Relaxed structures: C

A uniaxial stress strained a sheet of pure C along a shortest lattice vector. Positive strain is tensile. The atoms and the rest of the lattice relaxed, so that the only stress is the imposed one.

A sheet of C, -3% uniaxial strain along a shortest lattice vector, relaxed in PBE (GPAW):
2
Lattice="2.3913 0 0 -1.1957 2.147 0 0 0 13" pbc="T T F"
C 1.196 0.72 6.5
C 1.196 2.142 6.5

A sheet of C, -1.5% uniaxial strain along a shortest lattice vector, relaxed in PBE (GPAW):
2
Lattice="2.4283 0 0 -1.2142 2.1408 0 0 0 13" pbc="T T F"
C 1.214 0.716 6.5
C 1.214 2.139 6.5

A sheet of C, +1.5% uniaxial strain along a shortest lattice vector, relaxed in PBE (GPAW):
2
Lattice="2.5023 0 0 -1.2511 2.1295 0 0 0 13" pbc="T T F"
C 0 0.002 6.5
C 1.251 0.708 6.5

A sheet of C, +3% uniaxial strain along a shortest lattice vector, relaxed in PBE (GPAW):
2
Lattice="2.5392 0 0 -1.2696 2.1242 0 0 0 13" pbc="T T F"
C 0 0.003 6.5
C 1.27 0.705 6.5

A sheet of C, +3% uniaxial strain along a shortest lattice vector, other dimensions held, relaxed in PBE (GPAW):
2
Lattice="2.5392 0 0 -1.2696 2.135 0 0 0 13" pbc="T T F"
C 0 0.003 6.5
C 1.27 0.709 6.5
